Relaxed structures: NiCuAl2

In NiCuAl2, every Ni atom was replaced by Ag, Ir or Pt. Each began in the structure of NiCuAl2, and the atoms and the lattice relaxed within its symmetry.

NiCuAl2 (P3m1), relaxed in PBE (GPAW):
{"group": "P3m1", "cell": {"a": 2.776, "c": 8.147}, "sites": [["Al", "1a", 0, 0, 0.4881], ["Al", "1c", "2/3", "1/3", 0.774], ["Cu", "1b", "1/3", "2/3", 0.2409], ["Ni", "1a", 0, 0, 0.997]]}

NiCuAl2 (P3m1), relaxed in SCAN (GPAW):
{"group": "P3m1", "cell": {"a": 2.746, "c": 7.999}, "sites": [["Al", "1a", 0, 0, 0.4858], ["Al", "1c", "2/3", "1/3", 0.7756], ["Cu", "1b", "1/3", "2/3", 0.2414], ["Ni", "1a", 0, 0, 0.9973]]}

AgCuAl2 (P3m1), relaxed in PBEsol (VASP):
{"group": "P3m1", "cell": {"a": 2.849, "c": 8.518}, "sites": [["Ag", "1a", 0, 0, 0.0075], ["Al", "1a", 0, 0, 0.484], ["Al", "1c", "2/3", "1/3", 0.7484], ["Cu", "1b", "1/3", "2/3", 0.2601]]}

AgCuAl2 (P3m1), relaxed in PBE (GPAW):
{"group": "P3m1", "cell": {"a": 2.891, "c": 8.641}, "sites": [["Ag", "1a", 0, 0, 0.0063], ["Al", "1a", 0, 0, 0.4854], ["Al", "1c", "2/3", "1/3", 0.7464], ["Cu", "1b", "1/3", "2/3", 0.2618]]}

IrCuAl2 (P3m1), relaxed in PBE (GPAW):
{"group": "P3m1", "cell": {"a": 2.842, "c": 8.325}, "sites": [["Al", "1a", 0, 0, 0.4887], ["Al", "1c", "2/3", "1/3", 0.7634], ["Cu", "1b", "1/3", "2/3", 0.2534], ["Ir", "1a", 0, 0, 0.9945]]}

PtCuAl2 (P3m1), relaxed in PBE (GPAW):
{"group": "P3m1", "cell": {"a": 2.892, "c": 8.294}, "sites": [["Al", "1a", 0, 0, 0.4888], ["Al", "1c", "2/3", "1/3", 0.7605], ["Cu", "1b", "1/3", "2/3", 0.2554], ["Pt", "1a", 0, 0, 0.9952]]}

PtCuAl2 (P3m1), relaxed in SCAN (GPAW):
{"group": "P3m1", "cell": {"a": 2.863, "c": 8.135}, "sites": [["Al", "1a", 0, 0, 0.4861], ["Al", "1c", "2/3", "1/3", 0.7626], ["Cu", "1b", "1/3", "2/3", 0.2556], ["Pt", "1a", 0, 0, 0.9957]]}

IrCuAl2 (P3m1), held on the lattice of NiCuAl2, relaxed in PBEsol (VASP):
{"group": "P3m1", "cell": {"a": 2.742, "c": 8.049}, "sites": [["Al", "1a", 0, 0, 0.4884], ["Al", "1c", "2/3", "1/3", 0.7593], ["Cu", "1b", "1/3", "2/3", 0.2553], ["Ir", "1a", 0, 0, 0.9971]]}

IrCuAl2 (P3m1), held on the lattice of NiCuAl2, relaxed in PBE (GPAW):
{"group": "P3m1", "cell": {"a": 2.776, "c": 8.148}, "sites": [["Al", "1a", 0, 0, 0.4897], ["Al", "1c", "2/3", "1/3", 0.7594], ["Cu", "1b", "1/3", "2/3", 0.2554], ["Ir", "1a", 0, 0, 0.9955]]}
